Relaxed structures: LiGaO2

Films of LiGaO2 with (110) faces were cut to different thicknesses. Each has the bulk's composition, and bare surfaces. The in-plane lattice was held at the bulk's, and all atoms relaxed.

LiGaO2 (P4/mmm), relaxed in PBE+D3(BJ) (CP2K):
{"group": "P4/mmm", "cell": {"a": 2.977, "c": 3.845}, "sites": [["Ga", "1b", 0, 0, 0.5], ["Li", "1c", 0.5, 0.5, 0], ["O", "1a", 0, 0, 0], ["O", "1d", 0.5, 0.5, 0.5]]}

The (110) surface of LiGaO2 (P4/mmm), 4.2 Å film, relaxed in PBE (Quantum ESPRESSO):
8
Lattice="3.8479 0 0 0 4.2417 0 0 0 15.1197" pbc="T T F"
O 0 2.121 5.995
Li 0 0 6.075
Ga 1.924 2.121 6.537
O 1.924 0 6.642
O 1.924 2.121 8.478
Ga 1.924 0 8.583
Li 0 2.121 9.045
O 0 0 9.125

The (110) surface of LiGaO2 (P4/mmm), 4.2 Å film, relaxed in PBE+D3(BJ) (CP2K):
8
Lattice="3.8447 0 0 0 4.2104 0 0 0 15.1197" pbc="T T F"
O 0 2.105 5.983
Li 0 0 6.059
Ga 1.922 2.105 6.52
O 1.922 0 6.647
O 1.922 2.105 8.473
Ga 1.922 0 8.6
O 0 0 9.137
Li 0 2.105 9.06

The (110) surface of LiGaO2 (P4/mmm), 6.4 Å film, relaxed in PBE (Quantum ESPRESSO):
12
Lattice="3.8479 0 0 0 4.2417 0 0 0 17.2394" pbc="T T F"
O 0 2.121 6.259
Li 0 0 6.51
Ga 1.924 2.121 6.532
O 1.924 0 6.606
O 0 0 8.62
Ga 1.924 0 8.62
Li 0 2.121 8.62
O 1.924 2.121 8.62
O 1.924 0 10.633
Li 0 0 10.729
Ga 1.924 2.121 10.708
O 0 2.121 10.981

The (110) surface of LiGaO2 (P4/mmm), 6.4 Å film, relaxed in PBE+D3(BJ) (CP2K):
12
Lattice="3.8447 0 0 0 4.2104 0 0 0 17.2394" pbc="T T F"
O 0 2.105 6.273
Li 0 0 6.519
Ga 1.922 2.105 6.52
O 1.922 0 6.605
O 0 0 8.62
Ga 1.922 0 8.62
Li 0 2.105 8.62
O 1.922 2.105 8.62
O 1.922 0 10.634
Li 0 0 10.72
Ga 1.922 2.105 10.719
O 0 2.105 10.966

The (110) surface of LiGaO2 (P4/mmm), 8.5 Å film, relaxed in PBE (Quantum ESPRESSO):
16
Lattice="3.8479 0 0 0 4.2417 0 0 0 19.3591" pbc="T T F"
Li 0 0 5.52
O 0 2.121 5.455
Ga 1.924 2.121 6.024
O 1.924 0 6.111
Ga 1.924 0 8.034
O 1.924 2.121 7.969
O 0 0 8.606
Li 0 2.121 8.739
Li 0 0 10.62
O 0 2.121 10.753
Ga 1.924 2.121 11.325
O 1.924 0 11.39
O 1.924 2.121 13.248
Ga 1.924 0 13.335
Li 0 2.121 13.839
O 0 0 13.904

The (110) surface of LiGaO2 (P4/mmm), 8.5 Å film, relaxed in PBE+D3(BJ) (CP2K):
16
Lattice="3.8447 0 0 0 4.2104 0 0 0 19.3591" pbc="T T F"
Li 0 0 5.637
O 0 2.105 5.579
Ga 1.922 2.105 6.121
O 1.922 0 6.201
Ga 1.922 0 8.129
O 1.922 2.105 8.078
O 0 0 8.632
Li 0 2.105 8.747
Li 0 0 10.612
O 0 2.105 10.727
Ga 1.922 2.105 11.23
O 1.922 0 11.282
Ga 1.922 0 13.238
O 1.922 2.105 13.159
Li 0 2.105 13.723
O 0 0 13.78
